Relaxed structures: NiS

One point defect at a time was put into NiS: Ni vacancy; S-on-Ni antisite; N interstitial. The perfect cell has 36 atoms. Its lattice was held, and the atoms relaxed.

A neutral N interstitial in NiS (P-3m1), 36-atom cell, relaxed in PBE:
{"group": "R3m", "cell": {"a": 10.353, "c": 15.569}, "sites": [["N", "3a", 0, 0, 0.9209], ["Ni", "9b", 0.2114, 0.1057, 0.9558], ["Ni", "9b", 0.2146, 0.1073, 0.4482], ["Ni", "9b", 0.2168, 0.4335, 0.4388], ["Ni", "9b", 0.2189, 0.4378, 0.9492], ["Ni", "9b", 0.2189, 0.4379, 0.2763], ["Ni", "9b", 0.2193, 0.4385, 0.7859], ["S", "3a", 0, 0, 0.2001], ["S", "3a", 0, 0, 0.5285], ["S", "3a", 0, 0, 0.8155], ["S", "9b", 0.1014, 0.5507, 0.3519], ["S", "9b", 0.1041, 0.552, 0.7102], ["S", "9b", 0.1098, 0.2197, 0.3622], ["S", "18c", 0.0004, 0.3252, 0.8655]]}
